Relaxed structures: Ti

Films of Ti with (10-10) faces were cut to different thicknesses. Each has the bulk's composition, and bare surfaces. The in-plane lattice was held at the bulk's, and all atoms relaxed.

The (10-10) surface of Ti (P6/mmm), 6.6 Å film, relaxed in PBE (Quantum ESPRESSO):
5
Lattice="4.5804 0 0 0 2.8312 0 0 0 18.2801" pbc="T T F"
Ti 2.29 1.416 6.692
Ti 0 1.416 7.775
Ti 2.29 0 9.14
Ti 0 1.416 10.505
Ti 2.29 1.416 11.588

The (10-10) surface of Ti (P6/mmm), 10.6 Å film, relaxed in PBE (Quantum ESPRESSO):
8
Lattice="4.5804 0 0 0 2.8312 0 0 0 22.2402" pbc="T T F"
Ti 2.29 1.416 6.671
Ti 0 1.416 7.839
Ti 2.29 0 9.086
Ti 0 1.416 10.495
Ti 2.29 1.416 11.745
Ti 0 0 13.154
Ti 2.29 1.416 14.401
Ti 0 1.416 15.57

The (10-10) surface of Ti (P6/mmm), 14.5 Å film, relaxed in PBE (Quantum ESPRESSO):
11
Lattice="4.5804 0 0 0 2.8312 0 0 0 26.2003" pbc="T T F"
Ti 2.29 1.416 6.652
Ti 0 1.416 7.84
Ti 2.29 0 9.064
Ti 0 1.416 10.494
Ti 2.29 1.416 11.78
Ti 0 0 13.1
Ti 2.29 1.416 14.42
Ti 0 1.416 15.707
Ti 2.29 0 17.136
Ti 0 1.416 18.36
Ti 2.29 1.416 19.548

The (10-10) surface of Ti (P6/mmm), 18.5 Å film, relaxed in PBE (Quantum ESPRESSO):
14
Lattice="4.5804 0 0 0 2.8312 0 0 0 30.1603" pbc="T T F"
Ti 2.29 1.416 6.644
Ti 0 1.416 7.832
Ti 2.29 0 9.054
Ti 0 1.416 10.489
Ti 2.29 1.416 11.784
Ti 0 0 13.079
Ti 2.29 1.416 14.426
Ti 0 1.416 15.734
Ti 2.29 0 17.082
Ti 0 1.416 18.377
Ti 2.29 1.416 19.671
Ti 0 0 21.106
Ti 2.29 1.416 22.328
Ti 0 1.416 23.516
